Relaxed structures: In3NAs2

Biaxial strain was applied to In3NAs2 in the (001) plane. Positive strain is tensile. Indices refer to the conventional cell of the ordered crystal (Imm2). The atoms and the rest of the lattice relaxed, so that the only stress is the imposed one.

In3NAs2 (Imm2), relaxed in PBEsol (Quantum ESPRESSO):
{"group": "Imm2", "cell": {"a": 4.02, "b": 12.224, "c": 5.65}, "sites": [["As", "4d", 0, 0.336, 0.994], ["In", "2b", 0, 0.5, 0.6936], ["In", "4d", 0, 0.1437, 0.782], ["N", "2a", 0, 0, 0.0044]]}

In3NAs2 (Imm2), +1% biaxial strain in the (001) plane, relaxed in PBEsol (Quantum ESPRESSO):
{"group": "Imm2", "cell": {"a": 4.06, "b": 12.346, "c": 5.576}, "sites": [["As", "4d", 0, 0.3354, 0.9937], ["In", "2b", 0, 0.5, 0.6937], ["In", "4d", 0, 0.1433, 0.782], ["N", "2a", 0, 0, 0.0048]]}

In3NAs2 (Imm2), +2% biaxial strain in the (001) plane, relaxed in PBEsol (Quantum ESPRESSO):
{"group": "Imm2", "cell": {"a": 4.101, "b": 12.469, "c": 5.5}, "sites": [["As", "4d", 0, 0.3349, 0.9935], ["In", "2b", 0, 0.5, 0.6937], ["In", "4d", 0, 0.1428, 0.782], ["N", "2a", 0, 0, 0.0053]]}

In3NAs2 (Imm2), +3% biaxial strain in the (001) plane, relaxed in PBEsol (Quantum ESPRESSO):
{"group": "Imm2", "cell": {"a": 4.141, "b": 12.591, "c": 5.422}, "sites": [["As", "4d", 0, 0.3345, 0.9932], ["In", "2b", 0, 0.5, 0.6937], ["In", "4d", 0, 0.1424, 0.782], ["N", "2a", 0, 0, 0.0059]]}

In3NAs2 (Imm2), +3% biaxial strain in the (001) plane, other dimensions held, relaxed in PBEsol (Quantum ESPRESSO):
{"group": "Imm2", "cell": {"a": 4.141, "b": 12.591, "c": 5.65}, "sites": [["As", "4d", 0, 0.3351, 0.0051], ["In", "2b", 0, 0.5, 0.3048], ["In", "4d", 0, 0.1427, 0.2186], ["N", "2a", 0, 0, 0.9978]]}
